Relaxed structures: YAg

In YAg, every Y atom was replaced by Mg, Sc, Cd or La. Each began in the structure of YAg, and the atoms and the lattice relaxed within its symmetry.

YAg (Pm-3m), relaxed in r2SCAN (VASP):
{"group": "Pm-3m", "cell": {"a": 3.628}, "sites": [["Ag", "1a", 0, 0, 0], ["Y", "1b", 0.5, 0.5, 0.5]]}

YAg (Pm-3m), relaxed in SCAN (VASP):
{"group": "Pm-3m", "cell": {"a": 3.607}, "sites": [["Ag", "1a", 0, 0, 0], ["Y", "1b", 0.5, 0.5, 0.5]]}

YAg (Pm-3m), relaxed in optB88-vdW (CP2K):
{"group": "Pm-3m", "cell": {"a": 3.634}, "sites": [["Ag", "1a", 0, 0, 0], ["Y", "1b", 0.5, 0.5, 0.5]]}

MgAg (Pm-3m), relaxed in SCAN (VASP):
{"group": "Pm-3m", "cell": {"a": 3.269}, "sites": [["Ag", "1a", 0, 0, 0], ["Mg", "1b", 0.5, 0.5, 0.5]]}

MgAg (Pm-3m), relaxed in optB88-vdW (CP2K):
{"group": "Pm-3m", "cell": {"a": 3.35}, "sites": [["Ag", "1a", 0, 0, 0], ["Mg", "1b", 0.5, 0.5, 0.5]]}

ScAg (Pm-3m), relaxed in r2SCAN (VASP):
{"group": "Pm-3m", "cell": {"a": 3.42}, "sites": [["Ag", "1a", 0, 0, 0], ["Sc", "1b", 0.5, 0.5, 0.5]]}

ScAg (Pm-3m), relaxed in optB88-vdW (CP2K):
{"group": "Pm-3m", "cell": {"a": 3.433}, "sites": [["Ag", "1a", 0, 0, 0], ["Sc", "1b", 0.5, 0.5, 0.5]]}

CdAg (Pm-3m), relaxed in r2SCAN (VASP):
{"group": "Pm-3m", "cell": {"a": 3.348}, "sites": [["Ag", "1a", 0, 0, 0], ["Cd", "1b", 0.5, 0.5, 0.5]]}

CdAg (Pm-3m), relaxed in optB88-vdW (CP2K):
{"group": "Pm-3m", "cell": {"a": 3.41}, "sites": [["Ag", "1a", 0, 0, 0], ["Cd", "1b", 0.5, 0.5, 0.5]]}

LaAg (Pm-3m), relaxed in SCAN (VASP):
{"group": "Pm-3m", "cell": {"a": 3.793}, "sites": [["Ag", "1a", 0, 0, 0], ["La", "1b", 0.5, 0.5, 0.5]]}

MgAg (Pm-3m), held on the lattice of YAg, relaxed in r2SCAN (VASP):
{"group": "Pm-3m", "cell": {"a": 3.628}, "sites": [["Ag", "1a", 0, 0, 0], ["Mg", "1b", 0.5, 0.5, 0.5]]}

MgAg (Pm-3m), held on the lattice of YAg, relaxed in LDA (GPAW):
{"group": "Pm-3m", "cell": {"a": 3.538}, "sites": [["Ag", "1a", 0, 0, 0], ["Mg", "1b", 0.5, 0.5, 0.5]]}

MgAg (Pm-3m), held on the lattice of YAg, relaxed in SCAN (VASP):
{"group": "Pm-3m", "cell": {"a": 3.607}, "sites": [["Ag", "1a", 0, 0, 0], ["Mg", "1b", 0.5, 0.5, 0.5]]}

MgAg (Pm-3m), held on the lattice of YAg, relaxed in optB88-vdW (CP2K):
{"group": "Pm-3m", "cell": {"a": 3.634}, "sites": [["Ag", "1a", 0, 0, 0], ["Mg", "1b", 0.5, 0.5, 0.5]]}
